Relaxed structures: PbTiO3

The amount of H in PbTiO3 was varied, by putting it in place of one O atom (next to 1 Ti) in cells of 30, 20 and 10 atoms. In each cell the atoms and the lattice relaxed.

H substituting for O (next to 1 Ti) in PbTiO3 (P4mm), 5.56% H, spin-polarized, relaxed in PBEsol (VASP):
30
Lattice="-3.9155 3.9178 3.983 -3.9155 -3.9178 3.983 3.917 0 7.9676" pbc="T T T"
Pb -0.001 -0.064 0.368
O -1.97 -0.001 2.063
Ti -1.971 -1.959 2.162
Ti -1.955 1.959 2.248
O -1.997 -1.959 4.076
O -2.002 1.959 4.115
Pb 0.064 0.035 4.288
Pb -3.916 0.064 4.351
Ti -1.949 -1.959 5.983
O -5.885 0.001 6.046
O 1.962 0.022 5.977
O -3.925 1.959 6.046
O -3.906 -1.959 6.127
O -0.01 -1.959 6.069
O -1.96 -0.01 6.086
Ti -1.942 1.959 6.194
H -1.98 -1.959 8.025
O -1.963 1.959 8.07
Pb -3.851 -0.035 8.271
Pb -0.025 0.008 8.338
O -0.029 -1.959 9.93
O -3.883 -1.959 9.961
O -1.953 -0.022 9.96
O 0.001 1.959 9.999
O -5.876 0.01 10.069
Ti -1.972 1.959 10.165
Ti -1.952 -1.959 10.274
O -1.919 1.959 12.032
O -1.924 -1.959 12.068
Pb -3.941 -0.008 12.321

H substituting for O (next to 1 Ti) in PbTiO3 (P4mm), 8.33% H, spin-polarized, relaxed in PBEsol (VASP):
{"group": "I4mm", "cell": {"a": 7.847, "c": 7.944}, "sites": [["H", "2a", 0, 0, 0.7383], ["O", "2a", 0, 0, 0.2354], ["O", "4b", 0, 0.5, 0.2377], ["O", "8d", 0, 0.2465, 0.4996], ["O", "8d", 0, 0.2484, 0.9854], ["Pb", "8c", 0.2459, 0.2459, 0.7063], ["Ti", "2a", 0, 0, 0.4658], ["Ti", "2a", 0, 0, 0.9908], ["Ti", "4b", 0, 0.5, 0.4743]]}

H substituting for O (next to 1 Ti) in PbTiO3 (P4mm), 16.7% H, spin-polarized, relaxed in PBEsol (VASP):
10
Lattice="-3.9191 3.9191 0 -3.9191 -3.9191 0 3.9191 0 3.9609" pbc="T T T"
O -1.96 -1.96 0.132
H -1.96 1.96 0.132
Pb -3.919 0 0.259
Pb 0 0 0.259
Ti -1.96 -1.96 2.063
O 0.002 -1.96 2.086
O -1.96 0.002 2.086
O 1.96 -0.002 2.086
O -0.002 1.96 2.086
Ti -1.96 1.96 2.2
